Relaxed structures: Li2InAlSe4

In Li2InAlSe4, one In atom in 4 was replaced by Ti, Ge or Pb. All runs used one cell of 32 atoms, in which the atoms and the lattice relaxed.

Ti substituting for In in Li2InAlSe4 (I-42m), 1 in 4, spin-polarized, relaxed in r2SCAN:
{"group": "I-4m2", "cell": {"a": 8.05, "c": 24.012}, "sites": [["Al", "4e", 0, 0, 0.251], ["Al", "4f", 0, 0.5, 0.5024], ["In", "2b", 0, 0, 0.5], ["In", "2c", 0, 0.5, 0.25], ["In", "2d", 0, 0.5, 0.75], ["Li", "16j", 0.2444, 0.2493, 0.1244], ["Se", "8i", 0, 0.2327, 0.8115], ["Se", "8i", 0, 0.2353, 0.3126], ["Se", "8i", 0, 0.259, 0.0567], ["Se", "8i", 0, 0.2635, 0.5634], ["Ti", "2a", 0, 0, 0]]}

Ti substituting for In in Li2InAlSe4 (I-42m), 1 in 4, spin-polarized, relaxed in PBEsol:
{"group": "I-4m2", "cell": {"a": 8.004, "c": 23.879}, "sites": [["Al", "4e", 0, 0, 0.2513], ["Al", "4f", 0, 0.5, 0.503], ["In", "2b", 0, 0, 0.5], ["In", "2c", 0, 0.5, 0.25], ["In", "2d", 0, 0.5, 0.75], ["Li", "16j", 0.2431, 0.2489, 0.1243], ["Se", "8i", 0, 0.2327, 0.812], ["Se", "8i", 0, 0.236, 0.3135], ["Se", "8i", 0, 0.2569, 0.0566], ["Se", "8i", 0, 0.2625, 0.5644], ["Ti", "2a", 0, 0, 0]]}

Ti substituting for In in Li2InAlSe4 (I-42m), 1 in 4, spin-polarized, relaxed in r2SCAN+rVV10:
{"group": "I-4m2", "cell": {"a": 8.019, "c": 23.837}, "sites": [["Al", "4e", 0, 0, 0.2511], ["Al", "4f", 0, 0.5, 0.5025], ["In", "2b", 0, 0, 0.5], ["In", "2c", 0, 0.5, 0.25], ["In", "2d", 0, 0.5, 0.75], ["Li", "16j", 0.2442, 0.2493, 0.1244], ["Se", "8i", 0, 0.2327, 0.8119], ["Se", "8i", 0, 0.2354, 0.3131], ["Se", "8i", 0, 0.2591, 0.0571], ["Se", "8i", 0, 0.2634, 0.5639], ["Ti", "2a", 0, 0, 0]]}

Ge substituting for In in Li2InAlSe4 (I-42m), 1 in 4, spin-polarized, relaxed in r2SCAN:
{"group": "I-4m2", "cell": {"a": 8.034, "c": 24.127}, "sites": [["Al", "4e", 0, 0, 0.2505], ["Al", "4f", 0, 0.5, 0.5019], ["Ge", "2a", 0, 0, 0], ["In", "2b", 0, 0, 0.5], ["In", "2c", 0, 0.5, 0.25], ["In", "2d", 0, 0.5, 0.75], ["Li", "16j", 0.2473, 0.2497, 0.1246], ["Se", "8i", 0, 0.2333, 0.8117], ["Se", "8i", 0, 0.2346, 0.3121], ["Se", "8i", 0, 0.2639, 0.0591], ["Se", "8i", 0, 0.2644, 0.5627]]}

Ge substituting for In in Li2InAlSe4 (I-42m), 1 in 4, spin-polarized, relaxed in PBEsol:
{"group": "I-4m2", "cell": {"a": 7.992, "c": 23.987}, "sites": [["Al", "4e", 0, 0, 0.2505], ["Al", "4f", 0, 0.5, 0.5021], ["Ge", "2a", 0, 0, 0], ["In", "2b", 0, 0, 0.5], ["In", "2c", 0, 0.5, 0.25], ["In", "2d", 0, 0.5, 0.75], ["Li", "16j", 0.2465, 0.2498, 0.1246], ["Se", "8i", 0, 0.2337, 0.8124], ["Se", "8i", 0, 0.235, 0.3128], ["Se", "8i", 0, 0.2633, 0.0594], ["Se", "8i", 0, 0.2637, 0.5636]]}

Ge substituting for In in Li2InAlSe4 (I-42m), 1 in 4, spin-polarized, relaxed in r2SCAN+rVV10:
{"group": "I-4m2", "cell": {"a": 8.0, "c": 23.955}, "sites": [["Al", "4e", 0, 0, 0.2505], ["Al", "4f", 0, 0.5, 0.502], ["Ge", "2a", 0, 0, 0], ["In", "2b", 0, 0, 0.5], ["In", "2c", 0, 0.5, 0.25], ["In", "2d", 0, 0.5, 0.75], ["Li", "16j", 0.2469, 0.2497, 0.1246], ["Se", "8i", 0, 0.2333, 0.8121], ["Se", "8i", 0, 0.2347, 0.3126], ["Se", "8i", 0, 0.2638, 0.0594], ["Se", "8i", 0, 0.2642, 0.5633]]}

Pb substituting for In in Li2InAlSe4 (I-42m), 1 in 4, spin-polarized, relaxed in r2SCAN:
{"group": "I-4m2", "cell": {"a": 8.115, "c": 24.125}, "sites": [["Al", "4e", 0, 0, 0.2481], ["Al", "4f", 0, 0.5, 0.0012], ["In", "2b", 0, 0, 0.5], ["In", "2c", 0, 0.5, 0.25], ["In", "2d", 0, 0.5, 0.75], ["Li", "16j", 0.2452, 0.2472, 0.626], ["Pb", "2a", 0, 0, 0], ["Se", "8i", 0, 0.2316, 0.3101], ["Se", "8i", 0, 0.2358, 0.8125], ["Se", "8i", 0, 0.2674, 0.5607], ["Se", "8i", 0, 0.2813, 0.0665]]}

Pb substituting for In in Li2InAlSe4 (I-42m), 1 in 4, spin-polarized, relaxed in PBEsol:
{"group": "I-4m2", "cell": {"a": 8.07, "c": 23.98}, "sites": [["Al", "4e", 0, 0, 0.2481], ["Al", "4f", 0, 0.5, 0.001], ["In", "2b", 0, 0, 0.5], ["In", "2c", 0, 0.5, 0.25], ["In", "2d", 0, 0.5, 0.75], ["Li", "16j", 0.2453, 0.2472, 0.626], ["Pb", "2a", 0, 0, 0], ["Se", "8i", 0, 0.232, 0.3108], ["Se", "8i", 0, 0.2363, 0.8132], ["Se", "8i", 0, 0.2669, 0.5615], ["Se", "8i", 0, 0.2809, 0.0671]]}

Pb substituting for In in Li2InAlSe4 (I-42m), 1 in 4, spin-polarized, relaxed in r2SCAN+rVV10:
{"group": "I-4m2", "cell": {"a": 8.08, "c": 23.943}, "sites": [["Al", "4e", 0, 0, 0.248], ["Al", "4f", 0, 0.5, 0.0013], ["In", "2b", 0, 0, 0.5], ["In", "2c", 0, 0.5, 0.25], ["In", "2d", 0, 0.5, 0.75], ["Li", "16j", 0.245, 0.2472, 0.626], ["Pb", "2a", 0, 0, 0], ["Se", "8i", 0, 0.2315, 0.3105], ["Se", "8i", 0, 0.236, 0.813], ["Se", "8i", 0, 0.2673, 0.5611], ["Se", "8i", 0, 0.2811, 0.0671]]}
